Relaxed structures: CoCrGe2

A uniaxial stress strained CoCrGe2 along [001]. Positive strain is tensile. The atoms and the rest of the lattice relaxed, so that the only stress is the imposed one.

CoCrGe2 (P21), -1% uniaxial strain along [001], spin-polarized, relaxed in PBE (VASP):
{"group": "P2_1", "cell": {"a": 4.709, "b": 4.653, "c": 4.757, "beta": 90.51}, "sites": [["Co", "2a", 0.1379, 0.3654, 0.1164], ["Cr", "2a", 0.377, 0.6361, 0.6021], ["Ge", "2a", 0.1481, 0.1581, 0.5938], ["Ge", "2a", 0.3383, 0.8405, 0.0828]]}

CoCrGe2 (P21), -2% uniaxial strain along [001], spin-polarized, relaxed in PBE (VASP):
{"group": "P2_1", "cell": {"a": 4.661, "b": 4.667, "c": 4.774, "beta": 90.48}, "sites": [["Co", "2a", 0.1389, 0.8653, 0.1165], ["Cr", "2a", 0.3752, 0.1363, 0.6029], ["Ge", "2a", 0.1481, 0.6578, 0.5934], ["Ge", "2a", 0.3389, 0.3406, 0.0831]]}

CoCrGe2 (P21), -3% uniaxial strain along [001], spin-polarized, relaxed in PBE (VASP):
{"group": "P2_1", "cell": {"a": 4.614, "b": 4.681, "c": 4.791, "beta": 90.45}, "sites": [["Co", "2a", 0.1398, 0.8652, 0.1169], ["Cr", "2a", 0.3734, 0.1365, 0.604], ["Ge", "2a", 0.1483, 0.6575, 0.5932], ["Ge", "2a", 0.3393, 0.3408, 0.0836]]}

CoCrGe2 (P21), -3% uniaxial strain along [001], other dimensions held, spin-polarized, relaxed in PBE (VASP):
{"group": "P2_1", "cell": {"a": 4.614, "b": 4.64, "c": 4.741, "beta": 90.51}, "sites": [["Co", "2a", 0.1402, 0.864, 0.115], ["Cr", "2a", 0.3743, 0.1372, 0.6023], ["Ge", "2a", 0.1471, 0.6579, 0.5939], ["Ge", "2a", 0.3396, 0.3409, 0.0833]]}
